Relaxed structures: NiPt3

In NiPt3, every Pt atom was replaced by Be, Zn or Pd. Each began in the structure of NiPt3, and the atoms and the lattice relaxed within its symmetry.

NiBe3 (Pm-3m), relaxed in PBEsol:
{"group": "Pm-3m", "cell": {"a": 3.216}, "sites": [["Be", "3c", 0, 0.5, 0.5], ["Ni", "1a", 0, 0, 0]]}

NiZn3 (Pm-3m), relaxed in PBEsol:
{"group": "Pm-3m", "cell": {"a": 3.677}, "sites": [["Ni", "1a", 0, 0, 0], ["Zn", "3c", 0, 0.5, 0.5]]}

NiZn3 (Pm-3m), held on the lattice of NiPt3, spin-polarized, relaxed in PBEsol:
{"group": "Pm-3m", "cell": {"a": 3.825}, "sites": [["Ni", "1a", 0, 0, 0], ["Zn", "3c", 0, 0.5, 0.5]]}
